Relaxed structures: AgCd2GaS4

In AgCd2GaS4, one Ga atom in 4 was replaced by Al or Pb. All runs used one cell of 32 atoms, in which the atoms and the lattice relaxed.

AgCd2GaS4 (Pmn21), relaxed in HSE06:
{"group": "Pmn2_1", "cell": {"a": 8.206, "b": 6.949, "c": 6.642}, "sites": [["Ag", "2a", 0, 0.1581, 0.999], ["Cd", "4b", 0.2472, 0.3245, 0.4957], ["Ga", "2a", 0, 0.8226, 0.4991], ["S", "2a", 0, 0.1341, 0.6116], ["S", "2a", 0, 0.8182, 0.1547], ["S", "4b", 0.2317, 0.6745, 0.6123]]}

AgCd2GaS4 (Pmn21), relaxed in r2SCAN+rVV10:
{"group": "Pmn2_1", "cell": {"a": 8.132, "b": 6.89, "c": 6.606}, "sites": [["Ag", "2a", 0, 0.1604, 0.9994], ["Cd", "4b", 0.247, 0.3233, 0.4945], ["Ga", "2a", 0, 0.8225, 0.499], ["S", "2a", 0, 0.1337, 0.6152], ["S", "2a", 0, 0.8208, 0.1547], ["S", "4b", 0.2332, 0.6744, 0.6115]]}

Al substituting for Ga in AgCd2GaS4 (Pmn21), 1 in 4, relaxed in HSE06:
32
Lattice="0 6.9444 6.6406 0 -6.9399 6.6358 8.2004 0.0023 6.6382" pbc="T T T"
S 0 -0.91 2.591
Al 0 1.232 3.325
S 0 -5.68 5.61
S 0 1.277 5.586
S 2.198 -2.256 5.892
S 4.101 0.935 5.899
Ga 4.1 -1.23 6.643
Ag 0 -1.083 6.64
Cd 2.071 -4.686 6.669
Cd 2.07 2.253 6.668
Ag 0 5.845 6.657
S 4.098 -1.261 8.93
S 4.102 5.682 8.933
S 1.879 -4.692 9.214
S 0 -0.93 9.213
S 1.9 2.262 9.212
S 6.322 2.251 9.217
Ag 4.095 -5.842 9.962
Cd 2.025 -2.258 9.985
Cd 6.176 -2.248 9.983
Ag 4.106 1.101 9.965
Ga 0 1.233 9.964
Cd 2.025 4.694 9.985
Cd 6.175 4.684 9.987
S 2.199 -2.255 12.53
S 6.002 -2.253 12.53
S 4.1 0.938 12.537
S 6.001 4.688 12.533
Cd 6.129 -4.684 13.307
Ga 4.101 -1.227 13.281
Cd 6.13 2.255 13.306
S 6.3 2.264 15.85

Al substituting for Ga in AgCd2GaS4 (Pmn21), 1 in 4, relaxed in PBEsol:
32
Lattice="0 6.881 6.5778 0 -6.8751 6.5716 8.0599 0.003 6.5747" pbc="T T T"
S 0 -0.918 2.524
Al 0 1.213 3.291
S 0 -5.666 5.574
S 0 1.23 5.554
S 2.121 -2.229 5.84
S 4.03 0.939 5.801
Cd 2.037 -4.636 6.608
Ga 4.03 -1.21 6.578
Ag 0 -1.069 6.579
Cd 2.036 2.238 6.614
Ag 0 5.792 6.594
S 4.028 -1.209 8.861
S 4.032 5.669 8.864
S 1.888 -4.648 9.128
S 0 -0.931 9.084
S 1.907 2.237 9.132
S 6.172 2.23 9.132
Ag 4.023 -5.791 9.871
Cd 1.991 -2.239 9.895
Cd 6.069 -2.233 9.893
Ag 4.037 1.087 9.874
Ga 0 1.215 9.869
Cd 1.991 4.645 9.896
Cd 6.069 4.639 9.898
S 2.123 -2.229 12.416
S 5.939 -2.226 12.415
S 4.03 0.942 12.376
S 5.937 4.649 12.419
Cd 6.023 -4.633 13.182
Ga 4.03 -1.207 13.152
Cd 6.024 2.241 13.188
S 6.152 2.24 15.707

Al substituting for Ga in AgCd2GaS4 (Pmn21), 1 in 4, relaxed in r2SCAN:
32
Lattice="0 6.9251 6.6338 0 -6.9194 6.6278 8.1702 0.0028 6.6308" pbc="T T T"
S 0 -0.906 2.573
Al 0 1.228 3.322
S 0 -5.676 5.603
S 0 1.265 5.58
S 2.182 -2.246 5.889
S 4.085 0.93 5.877
Ga 4.085 -1.225 6.636
Ag 0 -1.085 6.633
Ag 0 5.817 6.648
Cd 2.066 -4.675 6.664
Cd 2.064 2.242 6.667
S 4.084 -1.244 8.918
S 4.086 5.679 8.921
S 1.88 -4.677 9.206
S 0 -0.923 9.189
S 6.29 2.245 9.208
S 1.901 2.254 9.208
Ag 4.079 -5.816 9.95
Cd 2.019 -2.246 9.977
Cd 6.153 -2.238 9.975
Ag 4.092 1.106 9.953
Ga 0 1.229 9.956
Cd 2.017 4.684 9.978
Cd 6.151 4.677 9.98
S 2.185 -2.246 12.52
S 5.988 -2.243 12.519
S 4.085 0.933 12.508
S 5.985 4.676 12.523
Cd 6.105 -4.672 13.294
Ga 4.085 -1.222 13.267
Cd 6.107 2.245 13.298
S 6.27 2.257 15.838

Al substituting for Ga in AgCd2GaS4 (Pmn21), 1 in 4, relaxed in r2SCAN+rVV10:
32
Lattice="0 6.8881 6.6077 0 -6.8817 6.601 8.1275 0.0032 6.6043" pbc="T T T"
S 0 -0.904 2.553
Al 0 1.222 3.308
S 0 -5.652 5.582
S 0 1.253 5.56
S 4.064 0.927 5.844
S 2.165 -2.234 5.866
Cd 2.056 -4.653 6.639
Ga 4.063 -1.218 6.609
Ag 0 -1.084 6.606
Cd 2.054 2.227 6.646
Ag 0 5.778 6.619
S 4.063 -1.23 8.884
S 4.064 5.655 8.887
S 0 -0.919 9.144
S 1.876 -4.649 9.169
S 1.896 2.244 9.173
S 6.251 2.236 9.172
Ag 4.057 -5.777 9.908
Cd 2.009 -2.229 9.941
Cd 6.121 -2.222 9.939
Ag 4.07 1.108 9.911
Ga 0 1.222 9.917
Cd 2.006 4.662 9.942
Cd 6.119 4.656 9.944
S 4.064 0.93 12.449
S 2.169 -2.236 12.471
S 5.963 -2.231 12.47
S 5.959 4.649 12.474
Cd 6.072 -4.649 13.243
Ga 4.064 -1.215 13.213
Cd 6.074 2.23 13.25
S 6.232 2.247 15.777

Pb substituting for Ga in AgCd2GaS4 (Pmn21), 1 in 4, spin-polarized, relaxed in HSE06:
32
Lattice="0 7.0431 6.6958 0 -7.0524 6.7055 8.263 -0.0046 6.7007" pbc="T T T"
S 0 -1.289 2.462
Pb 0 1.213 3.326
S 0 -5.764 5.701
S 2.216 -2.255 5.929
S 4.103 0.938 5.949
S 0 1.279 5.965
Cd 2.133 -4.716 6.634
Ag 0 5.899 6.592
Ga 4.132 -1.237 6.699
Ag 0 -1.15 6.792
Cd 2.128 2.321 6.817
S 4.185 -1.245 8.994
S 4.078 5.803 8.989
S 2.173 -4.596 9.175
S 6.09 2.452 9.17
S 0 -0.963 9.383
S 1.929 2.222 9.363
Ag 4.12 -5.967 10.094
Cd 6.178 -2.384 10.081
Cd 2.109 -2.219 10.071
Ag 4.143 1.081 10.089
Ga 0 1.225 10.091
Cd 2.085 4.664 10.076
Cd 6.154 4.828 10.066
S 2.258 -2.318 12.63
S 6.047 -2.26 12.63
S 4.16 0.933 12.65
S 6.005 4.73 12.625
Cd 6.13 -4.721 13.335
Ga 4.131 -1.241 13.399
Cd 6.135 2.316 13.518
S 6.334 2.217 16.064

Pb substituting for Ga in AgCd2GaS4 (Pmn21), 1 in 4, spin-polarized, relaxed in PBEsol:
32
Lattice="0 6.9644 6.6254 0 -6.9823 6.6441 8.1246 -0.0089 6.6347" pbc="T T T"
S 0 -1.285 2.388
Pb 0 1.203 3.293
S 0 -5.753 5.664
S 2.135 -2.229 5.878
S 4.029 0.937 5.853
S 0 1.216 5.939
Ag 0 5.831 6.52
Cd 2.094 -4.667 6.571
Ga 4.06 -1.221 6.633
Ag 0 -1.15 6.733
Cd 2.091 2.302 6.757
S 4.118 -1.201 8.924
S 4.006 5.772 8.915
S 2.193 -4.556 9.084
S 5.932 2.418 9.074
S 0 -0.979 9.25
S 1.934 2.188 9.278
Ag 4.052 -5.916 10.007
Cd 6.08 -2.361 9.989
Cd 2.076 -2.211 9.978
Ag 4.072 1.058 9.998
Ga 0 1.197 9.986
Cd 2.045 4.612 9.98
Cd 6.049 4.762 9.968
S 2.182 -2.296 12.511
S 5.989 -2.237 12.513
S 4.096 0.928 12.487
S 5.943 4.677 12.501
Cd 6.03 -4.676 13.205
Ga 4.064 -1.23 13.268
Cd 6.034 2.293 13.391
S 6.19 2.18 15.913

Pb substituting for Ga in AgCd2GaS4 (Pmn21), 1 in 4, spin-polarized, relaxed in r2SCAN:
32
Lattice="0 7.0188 6.6851 0 -7.0336 6.7005 8.2312 -0.0074 6.6928" pbc="T T T"
S 0 -1.298 2.428
Pb 0 1.209 3.321
S 0 -5.764 5.698
S 2.195 -2.242 5.926
S 4.084 0.93 5.93
S 0 1.259 5.976
Cd 2.125 -4.704 6.623
Ag 0 5.865 6.566
Ga 4.114 -1.233 6.691
Ag 0 -1.16 6.793
Cd 2.123 2.313 6.82
S 4.173 -1.23 8.98
S 4.059 5.796 8.972
S 2.189 -4.58 9.16
S 6.042 2.446 9.152
S 0 -0.965 9.363
S 1.931 2.204 9.363
Ag 4.097 -5.952 10.093
Cd 6.156 -2.377 10.073
Cd 2.104 -2.211 10.062
Ag 4.134 1.074 10.086
Ga 0 1.216 10.081
Cd 2.076 4.649 10.065
Cd 6.127 4.815 10.054
S 2.248 -2.316 12.616
S 6.036 -2.25 12.618
S 4.147 0.923 12.623
S 5.984 4.71 12.609
Cd 6.106 -4.711 13.316
Ga 4.117 -1.241 13.384
Cd 6.109 2.305 13.513
S 6.3 2.196 16.056

Pb substituting for Ga in AgCd2GaS4 (Pmn21), 1 in 4, spin-polarized, relaxed in r2SCAN+rVV10:
32
Lattice="0 6.9805 6.6595 0 -6.9964 6.6763 8.1832 -0.008 6.6679" pbc="T T T"
S 0 -1.295 2.405
Pb 0 1.2 3.309
S 0 -5.741 5.678
S 2.175 -2.228 5.904
S 4.058 0.928 5.904
S 0 1.249 5.956
Ag 0 5.827 6.53
Cd 2.112 -4.679 6.596
Ga 4.09 -1.226 6.666
Ag 0 -1.159 6.769
Cd 2.111 2.301 6.803
S 4.15 -1.221 8.947
S 4.034 5.768 8.939
S 2.179 -4.554 9.122
S 6.004 2.434 9.113
S 0 -0.962 9.32
S 1.93 2.189 9.333
Cd 6.12 -2.363 10.039
Cd 2.091 -2.198 10.027
Ga 0 1.209 10.042
Cd 2.063 4.625 10.031
Cd 6.092 4.79 10.019
Ag 4.064 -5.924 10.063
Ag 4.119 1.064 10.055
S 2.23 -2.307 12.568
S 6.008 -2.236 12.572
S 4.125 0.92 12.572
S 5.953 4.681 12.56
Cd 6.072 -4.687 13.264
Ga 4.094 -1.234 13.334
Cd 6.072 2.293 13.471
S 6.253 2.181 16.001
